Relaxed structures: Pt5PdS12

A uniaxial stress strained Pt5PdS12 along [100]. Positive strain is tensile. Indices refer to the conventional cell of the ordered crystal (C2/m). On the hexagonal axes of the simpler crystal in which Pd and Pt aren't told apart, [100] is of the type <10-10>. The atoms and the rest of the lattice relaxed, so that the only stress is the imposed one.

Pt5PdS12 (C2/m), relaxed in rev-vdW-DF2 (Quantum ESPRESSO):
{"group": "C2/m", "cell": {"a": 6.171, "b": 10.689, "c": 10.68, "beta": 101.08}, "sites": [["Pd", "2a", 0, 0, 0], ["Pt", "2d", 0, 0.5, 0.5], ["Pt", "4g", 0, 0.3333, 0], ["Pt", "4h", 0, 0.1667, 0.5], ["S", "4i", 0.1274, 0, 0.3821], ["S", "4i", 0.2053, 0.5, 0.1185], ["S", "8j", 0.1274, 0.3334, 0.3819], ["S", "8j", 0.2064, 0.167, 0.1185]]}

Pt5PdS12 (C2/m), -0.8% uniaxial strain along [100], relaxed in r2SCAN+D3(BJ) (VASP):
{"group": "C2/m", "cell": {"a": 6.071, "b": 10.627, "c": 10.808, "beta": 100.52}, "sites": [["Pd", "2a", 0, 0, 0], ["Pt", "2d", 0, 0.5, 0.5], ["Pt", "4g", 0, 0.3334, 0], ["Pt", "4h", 0, 0.1667, 0.5], ["S", "4i", 0.1276, 0, 0.3835], ["S", "4i", 0.2031, 0.5, 0.117], ["S", "8j", 0.1276, 0.3334, 0.3833], ["S", "8j", 0.2037, 0.167, 0.1169]]}

Pt5PdS12 (C2/m), -0.8% uniaxial strain along [100], relaxed in rev-vdW-DF2 (Quantum ESPRESSO):
{"group": "C2/m", "cell": {"a": 6.121, "b": 10.715, "c": 10.706, "beta": 100.72}, "sites": [["Pd", "2a", 0, 0, 0], ["Pt", "2d", 0, 0.5, 0.5], ["Pt", "4g", 0, 0.3334, 0], ["Pt", "4h", 0, 0.1667, 0.5], ["S", "4i", 0.1271, 0, 0.382], ["S", "4i", 0.2035, 0.5, 0.1186], ["S", "8j", 0.1271, 0.3334, 0.3818], ["S", "8j", 0.2044, 0.1671, 0.1185]]}

Pt5PdS12 (C2/m), +0.8% uniaxial strain along [100], relaxed in r2SCAN+D3(BJ) (VASP):
{"group": "C2/m", "cell": {"a": 6.169, "b": 10.577, "c": 10.762, "beta": 101.24}, "sites": [["Pd", "2a", 0, 0, 0], ["Pt", "2d", 0, 0.5, 0.5], ["Pt", "4g", 0, 0.3333, 0], ["Pt", "4h", 0, 0.1667, 0.5], ["S", "4i", 0.1281, 0, 0.3837], ["S", "4i", 0.2067, 0.5, 0.1167], ["S", "8j", 0.1281, 0.3334, 0.3836], ["S", "8j", 0.2078, 0.1669, 0.1167]]}

Pt5PdS12 (C2/m), +0.8% uniaxial strain along [100], relaxed in rev-vdW-DF2 (Quantum ESPRESSO):
{"group": "C2/m", "cell": {"a": 6.22, "b": 10.664, "c": 10.655, "beta": 101.42}, "sites": [["Pd", "2a", 0, 0, 0], ["Pt", "2d", 0, 0.5, 0.5], ["Pt", "4g", 0, 0.3333, 0], ["Pt", "4h", 0, 0.1667, 0.5], ["S", "4i", 0.1277, 0, 0.3822], ["S", "4i", 0.2069, 0.5, 0.1183], ["S", "8j", 0.1277, 0.3334, 0.382], ["S", "8j", 0.2083, 0.167, 0.1184]]}

Pt5PdS12 (C2/m), +1.6% uniaxial strain along [100], relaxed in r2SCAN+D3(BJ) (VASP):
{"group": "C2/m", "cell": {"a": 6.218, "b": 10.552, "c": 10.732, "beta": 101.53}, "sites": [["Pd", "2a", 0, 0, 0], ["Pt", "2d", 0, 0.5, 0.5], ["Pt", "4g", 0, 0.3332, 0], ["Pt", "4h", 0, 0.1667, 0.5], ["S", "4i", 0.1286, 0, 0.3838], ["S", "4i", 0.208, 0.5, 0.1165], ["S", "8j", 0.1286, 0.3334, 0.3837], ["S", "8j", 0.2094, 0.1669, 0.1167]]}

Pt5PdS12 (C2/m), +1.6% uniaxial strain along [100], relaxed in rev-vdW-DF2 (Quantum ESPRESSO):
{"group": "C2/m", "cell": {"a": 6.269, "b": 10.639, "c": 10.627, "beta": 101.72}, "sites": [["Pd", "2a", 0, 0, 0], ["Pt", "2d", 0, 0.5, 0.5], ["Pt", "4g", 0, 0.3332, 0], ["Pt", "4h", 0, 0.1667, 0.5], ["S", "4i", 0.1281, 0, 0.3823], ["S", "4i", 0.2083, 0.5, 0.1182], ["S", "8j", 0.1281, 0.3334, 0.3821], ["S", "8j", 0.21, 0.167, 0.1183]]}

Pt5PdS12 (C2/m), +1.6% uniaxial strain along [100], other dimensions held, relaxed in r2SCAN+D3(BJ) (VASP):
{"group": "C2/m", "cell": {"a": 6.218, "b": 10.601, "c": 10.791, "beta": 101.06}, "sites": [["Pd", "2a", 0, 0, 0], ["Pt", "2d", 0, 0.5, 0.5], ["Pt", "4g", 0, 0.3332, 0], ["Pt", "4h", 0, 0.1667, 0.5], ["S", "4i", 0.1298, 0, 0.3849], ["S", "4i", 0.2059, 0.5, 0.1154], ["S", "8j", 0.1298, 0.3334, 0.3848], ["S", "8j", 0.2072, 0.1669, 0.1155]]}

Pt5PdS12 (C2/m), +1.6% uniaxial strain along [100], other dimensions held, relaxed in rev-vdW-DF2 (Quantum ESPRESSO):
{"group": "C2/m", "cell": {"a": 6.269, "b": 10.689, "c": 10.686, "beta": 101.25}, "sites": [["Pd", "2a", 0, 0, 0], ["Pt", "2d", 0, 0.5, 0.5], ["Pt", "4g", 0, 0.3332, 0], ["Pt", "4h", 0, 0.1667, 0.5], ["S", "4i", 0.1293, 0, 0.3834], ["S", "4i", 0.2061, 0.5, 0.1171], ["S", "8j", 0.1294, 0.3334, 0.3833], ["S", "8j", 0.2078, 0.167, 0.1172]]}
